Crystal record: LiScMn2O4 (P4/mmm)

LiScMn2O4 was built from NaScFe2O4 (P4/mmm; itself made from SrFeO2 by substitution) by replacing Na by Li, then replacing Fe by Mn.

We optimised the atoms and lattice with plane-wave PBE in VASP, keeping the symmetry. For comparison we relaxed it with the machine-learned potential SevenNet-l3i5.

Computing times, on virtual CPUs of a shared server
Method | k-points | One run
PBE (VASP) | 9×9×6 | 3.9 min on 2 CPUs
SevenNet-l3i5 | n/a | under 1 s on 1 CPU
One run is the wall time to compute the 8-atom cell from scratch, at fixed geometry with those k-points, plus any analysis of its bands, orbitals and charges, which differs between methods.

A machine-learned potential finds that this structure, once disturbed, distorts and gains at least 146 meV per atom. The density of states is a broadened average over interpolated bands, and can be 20% or more from the value at the Fermi level itself. PBE often misses the gap of magnetic compounds like this one. The formation energy's elemental references include antiferromagnetic fcc Mn. Bulk LiScMn2O4 was computed with parallel spins. At its relaxed geometry under PBE, the lower of two antiparallel starts ends about 25 meV per magnetic atom lower, so the moment, gap and stability given are not the ground state's.

data_LiScMn2O4
_symmetry_space_group_name_H-M 'P4/mmm'
_symmetry_Int_Tables_number 123
_cell_length_a 3.771
_cell_length_b 3.771
_cell_length_c 5.965
_cell_angle_alpha 90
_cell_angle_beta 90
_cell_angle_gamma 90
loop_
_atom_site_label
_atom_site_fract_x
_atom_site_fract_y
_atom_site_fract_z
O1 0 0.5 0.2334
Li1 0.5 0.5 0.5
Sc1 0.5 0.5 0
Mn1 0 0 0.2559

Formation energy (eV/atom): PBE gives −2.010
Spin moment per atom (μB): PBE gives 0.80
Volume per atom (Å³): PBE gives 10.61, SevenNet-l3i5 gives 11.92
Density of states at E_F (states/eV per atom): PBE gives 0.28

It has no band gap in PBE, and the states at the Fermi level are mainly Mn d.

At 0 K, SevenNet-l3i5 finds it unstable, with imaginary vibration at the zone centre (down to 207i cm⁻¹).